Relaxed structures: La2RuAlO6

Films of La2RuAlO6 with (11-20) faces were cut to different thicknesses. Each has the bulk's composition, and bare surfaces. The in-plane lattice was held at the bulk's, and all atoms relaxed.

La2RuAlO6 (R-3), spin-polarized, relaxed in r2SCAN:
{"group": "R-3", "cell": {"a": 5.554, "c": 13.123}, "sites": [["Al", "3b", 0, 0, 0.5], ["La", "6c", 0, 0, 0.2495], ["O", "18f", 0.0166, 0.4454, 0.2485], ["Ru", "3a", 0, 0, 0]]}

The (11-20) surface of La2RuAlO6 (R-3), 5.5 Å film, spin-polarized, relaxed in r2SCAN:
20
Lattice="5.424 0.0104 0 -0.2787 7.7584 0 0 0 18.3022" pbc="T T F"
O 1.005 3.916 6.716
O 3.982 7.6 6.72
La -0.051 1.826 7.366
O 2.795 1.922 7.405
La 5.21 5.807 7.641
Ru 2.633 3.802 7.693
Al 2.644 7.756 7.854
O 1.188 0.014 8.009
O 2.601 5.756 8.169
O 4.324 3.613 8.812
O 3.673 0.282 9.49
O 5.117 5.897 10.133
O 1.384 3.871 10.293
Al 5.074 3.897 10.449
Ru 5.364 0.092 10.609
La 2.508 5.846 10.661
O 5.202 1.973 10.897
La 2.624 2.058 10.936
O 3.736 4.053 11.582
O 1.289 7.727 11.586

The (11-20) surface of La2RuAlO6 (R-3), 5.5 Å film, spin-polarized, relaxed in PBEsol:
20
Lattice="5.3835 0.0001 0 -0.2913 7.7101 0 0 0 18.3022" pbc="T T F"
O 0.981 3.888 6.737
O 3.958 7.532 6.71
La -0.06 1.81 7.39
O 2.769 1.896 7.365
Ru 2.595 3.755 7.716
La 5.142 5.744 7.658
Al 2.611 7.689 7.84
O 1.167 0.002 8.035
O 2.583 5.71 8.178
O 4.265 3.551 8.829
O 3.664 0.304 9.473
O 5.055 5.855 10.124
O 1.379 3.853 10.267
Al 5.028 3.876 10.462
Ru 5.335 0.1 10.586
La 2.496 5.821 10.644
La 2.606 2.045 10.912
O 5.161 1.959 10.937
O 3.68 4.033 11.592
O 1.274 7.677 11.565

The (11-20) surface of La2RuAlO6 (R-3), 8.3 Å film, spin-polarized, relaxed in r2SCAN:
30
Lattice="5.424 0.0104 0 -0.2787 7.7584 0 0 0 21.0659" pbc="T T F"
O 0.734 3.886 6.673
O 3.995 7.629 6.85
O 2.556 1.816 7.47
La 5.223 1.888 7.623
Ru 2.351 3.807 7.71
La 5.103 5.778 7.763
Al 2.511 7.756 7.9
O 2.257 5.888 7.986
O 1.064 0.131 8.74
O 4.14 3.677 8.948
O 3.684 0.168 9.445
O 1.432 3.783 9.501
O 5.167 5.758 10.265
Ru 0 0 10.533
Al -0.139 3.879 10.533
La 2.504 5.787 10.508
La 2.642 1.982 10.558
O -0.022 2.011 10.801
O 3.713 3.986 11.565
O 1.461 7.601 11.621
O 1.005 4.092 12.118
O 4.081 7.637 12.326
O 2.888 1.881 13.08
Al 2.634 0.013 13.166
La 0.042 1.991 13.303
Ru 2.794 3.962 13.356
La -0.078 5.881 13.442
O 2.589 5.953 13.595
O 1.151 0.14 14.216
O 4.411 3.883 14.393

The (11-20) surface of La2RuAlO6 (R-3), 8.3 Å film, spin-polarized, relaxed in PBEsol:
30
Lattice="5.3835 0.0001 0 -0.2913 7.7101 0 0 0 21.0659" pbc="T T F"
O 0.731 3.817 6.698
O 3.988 7.527 6.853
O 2.584 1.783 7.415
La 5.206 1.828 7.63
Ru 2.334 3.714 7.767
La 5.074 5.68 7.776
Al 2.501 7.663 7.892
O 2.251 5.798 8.017
O 1.096 0.125 8.747
O 4.116 3.572 8.968
O 3.691 0.166 9.449
O 1.445 3.78 9.517
O 5.086 5.707 10.215
Ru 0 0 10.533
Al -0.146 3.855 10.533
La 2.478 5.761 10.508
La 2.614 1.949 10.558
O 0.006 2.003 10.851
O 3.647 3.93 11.549
O 1.401 7.544 11.617
O 0.976 4.138 12.098
O 3.996 7.585 12.319
O 2.841 1.912 13.049
Al 2.591 0.047 13.174
La 0.018 2.031 13.29
Ru 2.758 3.996 13.299
La -0.114 5.882 13.436
O 2.509 5.927 13.651
O 1.105 0.184 14.213
O 4.362 3.893 14.367

The (11-20) surface of La2RuAlO6 (R-3), 11.1 Å film, spin-polarized, relaxed in r2SCAN:
40
Lattice="5.424 0.0104 0 -0.2787 7.7584 0 0 0 23.8295" pbc="T T F"
O 0.706 3.88 6.662
O 3.976 7.618 6.843
O 2.54 1.812 7.431
La 5.197 1.885 7.61
Ru 2.324 3.794 7.703
La 5.076 5.765 7.747
Al 2.493 7.752 7.888
O 2.239 5.88 7.991
O 1.064 0.133 8.723
O 4.102 3.655 8.941
O 3.663 0.185 9.44
O 1.397 3.774 9.487
O 5.107 5.756 10.229
Al 5.215 3.881 10.505
La 2.44 5.8 10.514
Ru 5.131 7.763 10.508
La 2.57 1.962 10.565
O -0.064 2.003 10.776
O 3.674 4.003 11.609
O 1.384 7.521 11.781
O 0.91 4.122 12.048
O 4.043 7.65 12.221
O 2.636 1.881 13.053
Al 2.781 0.013 13.324
La 0.003 1.922 13.264
Ru 2.587 3.89 13.321
La -0.147 5.843 13.315
O 2.611 5.897 13.601
O 1.176 0.11 14.343
O 4.334 3.709 14.39
O 3.895 0.24 14.889
O 1.509 3.751 15.106
O 0.055 5.763 15.838
Al 5.225 3.902 15.942
Ru 0.249 0.091 16.126
La 2.642 5.888 16.083
La 2.799 2.01 16.22
O 0.033 2.073 16.399
O 3.742 4.035 16.987
O 1.867 0.004 17.168

The (11-20) surface of La2RuAlO6 (R-3), 11.1 Å film, spin-polarized, relaxed in PBEsol:
40
Lattice="5.3835 0.0001 0 -0.2913 7.7101 0 0 0 23.8295" pbc="T T F"
O 0.718 3.803 6.717
O 3.993 7.509 6.854
O 2.597 1.777 7.402
La 5.206 1.811 7.643
Ru 2.331 3.69 7.78
La 5.074 5.664 7.782
Al 2.512 7.643 7.892
O 2.266 5.774 8.034
O 1.123 0.107 8.729
O 4.096 3.555 8.968
O 3.7 0.165 9.45
O 1.434 3.771 9.525
O 5.071 5.689 10.222
Al 5.184 3.829 10.519
La 2.455 5.756 10.541
Ru -0.272 7.691 10.515
La 2.576 1.926 10.581
O -0.023 1.982 10.805
O 3.659 3.95 11.628
O 1.344 7.466 11.766
O 0.911 4.1 12.063
O 3.979 7.615 12.202
O 2.569 1.873 13.024
La -0.03 1.929 13.248
Al 2.745 0.026 13.31
Ru 2.526 3.875 13.314
La -0.2 5.809 13.288
O 2.567 5.877 13.607
O 1.112 0.084 14.304
O 4.229 3.69 14.379
O 3.834 0.3 14.861
O 1.423 3.748 15.101
O -0.011 5.792 15.796
Al 5.127 3.922 15.937
Ru 0.215 0.165 16.05
La 2.564 5.901 16.047
La 2.723 2.044 16.187
O -0.051 2.078 16.427
O 3.646 4.057 16.976
O 1.828 0.052 17.113
